Crystal record: TaNb3B4 (Pm-3m)

TaNb3B4 was modelled from TaC (Fm-3m) by replacing C by B, then replacing 75% of the Ta by Nb in an ordered pattern.

How was it computed?
We optimised the atoms and lattice with plane-wave r2SCAN in our DFT code, keeping the symmetry. We then ran RPA@r2SCAN (VASP) on the result. For comparison we relaxed it with the hybrid HSE06 (our DFT code) and PBEsol (VASP).

Computing times, on virtual CPUs of a shared Intel Xeon server
Method | k-points | One run
r2SCAN (our DFT code) | 9×9×9 | 60 s on 1 CPU
r2SCAN (GPAW) | 9×9×9 | not given
PBEsol (VASP) | 9×9×9 | not given
LAK (VASP) | 9×9×9 | not given
MS-PBEl (VASP) | 9×9×9 | not given
HSE06 (our DFT code) | 7×7×7 | 87 s on 4 CPUs
RPA@r2SCAN (VASP) | n/a | not given
PBEsol+DMFT (w2dynamics) | 14×14×14 | not given
One run is the wall time to compute the 8-atom cell from scratch, at fixed geometry with those k-points, plus any analysis of its bands, orbitals and charges, which differs between methods. The RPA's time for a cell covers about twenty starts of its program, on the primitive cell and several k-meshes, which count as one run. DMFT's k-points and times are for primitive cells, which can have fewer atoms, and one run covers its bands and all the iterations of its loop.

The RPA's numerical error is about 5 meV per atom in a crystal with a clear gap and 15 in one without, or at times three times that, so it doesn't resolve smaller differences. HSE06 tends to make a metal's bands too wide and its moments too large, so a GGA is often nearer to measurement. The density of states is a broadened average over interpolated bands, and can be 20% or more from the value at the Fermi level itself.

Where are the atoms?
data_TaNb3B4
_symmetry_space_group_name_H-M 'Pm-3m'
_symmetry_Int_Tables_number 221
_cell_length_a 4.602
_cell_length_b 4.602
_cell_length_c 4.602
_cell_angle_alpha 90
_cell_angle_beta 90
_cell_angle_gamma 90
loop_
_atom_site_label
_atom_site_fract_x
_atom_site_fract_y
_atom_site_fract_z
B1 0 0.5 0.5
B2 0 0 0
Nb1 0 0 0.5
Ta1 0.5 0.5 0.5

What does the calculation predict?
Property | Method and value
Formation energy (eV/atom) | r2SCAN gives −0.689, HSE06 gives −0.748, PBEsol gives −0.649, RPA@r2SCAN gives −0.648
Volume per atom (Å³) | r2SCAN gives 12.18, HSE06 gives 12.04, PBEsol gives 11.94
Bulk modulus (GPa) | HSE06 gives 257, PBEsol gives 255
Density of states within 0.4 eV of E_F (states/eV per atom) | r2SCAN gives 0.20, HSE06 gives 0.16, PBEsol gives 0.22
Shear modulus (GPa) | HSE06 gives 162, PBEsol gives 167
Debye temperature from elasticity (K) | HSE06 gives 624, PBEsol gives 631

It has no band gap in r2SCAN. It has none in HSE06 either. Dynamical mean-field theory (PBEsol+DMFT in w2dynamics; U = 3 eV and J = 0.48 eV on Nb d) describes the paramagnet at 600 K. Such results depend on U and J. The paramagnet is a Fermi liquid. It has a mass enhancement of 1.0 and no large unscreened d moment.

What is known of its stability?
At 0 K, HSE06 finds no imaginary vibration at the zone centre. In RPA@r2SCAN (VASP), at the r2SCAN geometry, this crystal's energy of mixing from TaB and NbB in the Fm-3m structure is −5.5 meV/atom. Between two structures, the frozen 4f shell of Ta can add up to 5 meV per atom for each 1% by which their volumes differ.